Relaxed structures: Pb3S2Se

Films of Pb3S2Se with (100) faces were cut to different thicknesses. Each has the bulk's composition, and bare surfaces. Indices refer to the conventional cell of the ordered crystal (Immm). On the cubic axes of the simpler crystal in which S and Se aren't told apart, (100) is of the type {110}. The in-plane lattice was held at the bulk's, and all atoms relaxed.

The (100) surface of Pb3S2Se (Immm), 4.2 Å film, relaxed in r2SCAN:
12
Lattice="6.0496 0 0 0 12.8176 0 0 0 15.1085" pbc="T T F"
Pb 1.882 0 6.524
Pb 1.882 4.224 6.536
Pb 1.882 8.593 6.536
Se 4.907 0 6.773
S 4.907 4.282 6.882
S 4.907 8.535 6.882
S 1.882 2.127 8.227
S 1.882 10.691 8.227
Se 1.882 6.409 8.336
Pb 4.907 2.185 8.573
Pb 4.907 6.409 8.584
Pb 4.907 10.633 8.573

The (100) surface of Pb3S2Se (Immm), 4.2 Å film, relaxed in PBEsol:
12
Lattice="5.9766 0 0 0 12.6627 0 0 0 15.1085" pbc="T T F"
Pb 1.86 0 6.547
Pb 1.86 4.176 6.559
Pb 1.86 8.487 6.559
Se 4.848 0 6.74
S 4.848 4.232 6.851
S 4.848 8.43 6.851
S 1.86 2.099 8.258
S 1.86 10.564 8.258
Se 1.86 6.331 8.369
Pb 4.848 2.156 8.55
Pb 4.848 10.507 8.55
Pb 4.848 6.331 8.561

The (100) surface of Pb3S2Se (Immm), 6.3 Å film, relaxed in r2SCAN:
18
Lattice="6.0496 0 0 0 12.8176 0 0 0 17.217" pbc="T T F"
Se 4.907 0 6.464
Pb 1.882 0 6.628
Pb 1.882 4.198 6.579
S 4.907 4.3 6.642
S 4.907 8.518 6.642
Pb 1.882 8.619 6.579
S 1.882 2.168 8.609
Pb 4.907 2.208 8.609
Se 1.882 6.409 8.609
Pb 4.907 6.409 8.609
S 1.882 10.649 8.609
Pb 4.907 10.61 8.609
Pb 1.882 0 10.589
Pb 1.882 4.198 10.638
S 4.907 4.3 10.575
S 4.907 8.518 10.575
Pb 1.882 8.619 10.638
Se 4.907 0 10.753

The (100) surface of Pb3S2Se (Immm), 6.3 Å film, relaxed in PBEsol:
18
Lattice="5.9766 0 0 0 12.6627 0 0 0 17.217" pbc="T T F"
Se 4.848 0 6.482
Pb 1.86 4.134 6.618
Pb 1.86 8.528 6.618
Pb 1.86 0 6.665
S 4.848 4.283 6.684
S 4.848 8.38 6.684
S 1.86 2.131 8.609
Pb 4.848 2.151 8.609
Se 1.86 6.331 8.609
Pb 4.848 6.331 8.609
S 1.86 10.532 8.609
Pb 4.848 10.512 8.609
S 4.848 4.283 10.533
S 4.848 8.38 10.533
Pb 1.86 0 10.552
Pb 1.86 4.134 10.599
Pb 1.86 8.528 10.599
Se 4.848 0 10.735

The (100) surface of Pb3S2Se (Immm), 8.4 Å film, relaxed in r2SCAN:
24
Lattice="6.0496 0 0 0 12.8176 0 0 0 19.3255" pbc="T T F"
Pb 1.882 0 6.442
Pb 1.882 4.2 6.394
Pb 1.882 8.617 6.394
Se 4.907 0 6.571
S 4.907 4.287 6.671
S 4.907 8.531 6.671
S 1.882 2.138 8.167
Se 1.882 6.409 8.178
S 1.882 10.68 8.167
Pb 4.907 2.195 8.413
Pb 4.907 6.409 8.419
Pb 4.907 10.623 8.413
Pb 1.882 0 10.906
Pb 1.882 4.214 10.912
Pb 1.882 8.604 10.912
Se 4.907 0 11.147
S 4.907 4.271 11.158
S 4.907 8.547 11.158
S 1.882 2.122 12.654
S 1.882 10.696 12.654
Se 1.882 6.409 12.754
Pb 4.907 2.209 12.932
Pb 4.907 6.409 12.883
Pb 4.907 10.609 12.932

The (100) surface of Pb3S2Se (Immm), 8.4 Å film, relaxed in PBEsol:
24
Lattice="5.9766 0 0 0 12.6627 0 0 0 19.3255" pbc="T T F"
Pb 1.86 4.143 6.488
Pb 1.86 8.52 6.488
Pb 1.86 0 6.551
Se 4.848 0 6.605
S 4.848 4.236 6.706
S 4.848 8.427 6.706
S 1.86 2.112 8.287
Se 1.86 6.331 8.276
S 1.86 10.551 8.287
Pb 4.848 2.168 8.465
Pb 4.848 6.331 8.469
Pb 4.848 10.495 8.465
Pb 1.86 0 10.857
Pb 1.86 4.163 10.861
Pb 1.86 8.499 10.861
Se 4.848 0 11.049
S 4.848 4.22 11.038
S 4.848 8.443 11.038
S 1.86 2.095 12.62
S 1.86 10.567 12.62
Se 1.86 6.331 12.72
Pb 4.848 2.188 12.838
Pb 4.848 6.331 12.774
Pb 4.848 10.474 12.838

The (100) surface of Pb3S2Se (Immm), 10.5 Å film, relaxed in r2SCAN:
30
Lattice="6.0496 0 0 0 12.8176 0 0 0 21.434" pbc="T T F"
Se 4.907 0 6.435
Pb 1.882 0 6.62
Pb 1.882 4.209 6.568
S 4.907 4.31 6.609
S 4.907 8.508 6.609
Pb 1.882 8.609 6.568
S 1.882 2.143 8.476
Pb 4.907 2.199 8.453
Se 1.882 6.409 8.466
Pb 4.907 6.409 8.493
Pb 4.907 10.619 8.453
S 1.882 10.675 8.476
Pb 1.882 0 10.717
Se 4.907 0 10.717
Pb 1.882 4.179 10.717
S 4.907 4.22 10.717
Pb 1.882 8.639 10.717
S 4.907 8.597 10.717
Pb 4.907 6.409 12.941
S 1.882 2.143 12.959
Pb 4.907 2.199 12.981
Se 1.882 6.409 12.968
Pb 4.907 10.619 12.981
S 1.882 10.675 12.959
Pb 1.882 0 14.814
S 4.907 4.31 14.825
S 4.907 8.508 14.825
Pb 1.882 4.209 14.866
Pb 1.882 8.609 14.866
Se 4.907 0 14.999

The (100) surface of Pb3S2Se (Immm), 10.5 Å film, relaxed in PBEsol:
30
Lattice="5.9766 0 0 0 12.6627 0 0 0 21.434" pbc="T T F"
Se 4.848 0 6.492
Pb 1.86 0 6.645
Pb 1.86 4.157 6.613
Pb 1.86 8.505 6.613
S 4.848 4.264 6.671
S 4.848 8.398 6.671
S 1.86 2.105 8.51
Pb 4.848 2.164 8.499
Se 1.86 6.331 8.524
Pb 4.848 10.499 8.499
S 1.86 10.558 8.51
Pb 4.848 6.331 8.554
Pb 1.86 0 10.717
Se 4.848 0 10.717
Pb 1.86 4.113 10.717
S 4.848 4.192 10.717
Pb 1.86 8.55 10.717
S 4.848 8.471 10.717
S 1.86 2.105 12.924
Pb 4.848 2.164 12.935
Se 1.86 6.331 12.91
Pb 4.848 6.331 12.88
Pb 4.848 10.499 12.935
S 1.86 10.558 12.924
Pb 1.86 0 14.789
Pb 1.86 4.157 14.821
S 4.848 4.264 14.763
S 4.848 8.398 14.763
Pb 1.86 8.505 14.821
Se 4.848 0 14.942
